Computed properties of CsRbAg2BrCl3 (Cm)

CsRbAg2BrCl3 was built from CsRbLi2Br4 (Amm2) by replacing 75% of the Br by Cl in an ordered pattern, then replacing Li by Ag.

Method
Structure relaxed by HSE06 in our DFT code. Relaxed separately: r2SCAN (our DFT code) and the machine-learned potential PET-MAD-S 1.6.

Computing times, on virtual CPUs of a shared AMD EPYC server
Method | k-points | One run
HSE06 (our DFT code) | 3×6×6 | 98 s on 4 CPUs
r2SCAN (our DFT code) | 3×6×6 | 97 s on 1 CPU
r2SCAN+rVV10 (VASP) | 3×6×6 | not given
MS1 (VASP) | 3×6×6 | not given
M11 (VASP) | 2×3×3 | not given
PET-MAD-S 1.6 | n/a | under 1 s on 1 CPU
One run is the wall time to compute the 8-atom cell from scratch, at fixed geometry with those k-points, plus any analysis of its bands, orbitals and charges, which differs between methods.

The formation energy's elemental references include the Br2 molecule.

Properties
Property | HSE06 | r2SCAN | PET-MAD-S 1.6
Band gap (eV) | 3.63 | 2.73 | n/a
Formation energy (eV/atom) | −1.338 | −1.417 | −1.423
Volume per atom (Å³) | 33.50 | 32.29 | 32.16
Bulk modulus (GPa) | n/a | n/a | 18
Harmonic-mean electron mass (m_e) | n/a | 0.408 | n/a
Harmonic-mean hole mass (m_e) | n/a | 1.73 | n/a

In HSE06 the gap is indirect. M11 typically makes a semiconductor's gap 4.2 eV too wide. The hybrid M11 in the program VASP disagrees on the band gap, giving 8.62 eV. Local-orbital PBEsol+D3(BJ) in the program SIESTA has no result, as its relaxation didn't settle in 14 steps.

Stability
At 0 K, HSE06 finds no imaginary vibration at the zone centre.

Structure
data_CsRbAg2BrCl3
_symmetry_space_group_name_H-M 'Cm'
_symmetry_Int_Tables_number 8
_cell_length_a 15.159
_cell_length_b 4.419
_cell_length_c 8.003
_cell_angle_alpha 90
_cell_angle_beta 91.16
_cell_angle_gamma 90
loop_
_atom_site_label
_atom_site_fract_x
_atom_site_fract_y
_atom_site_fract_z
Ag1 0.7507 0 0.0124
Ag2 0.5148 0 0.4923
Cl1 0.3369 0 0.0632
Cl2 0.9271 0 0.5278
Cl3 0.6255 0 0.2439
Br1 0.6521 0 0.7293
Rb1 0.2561 0 0.4561
Cs1 0.0113 0 0.975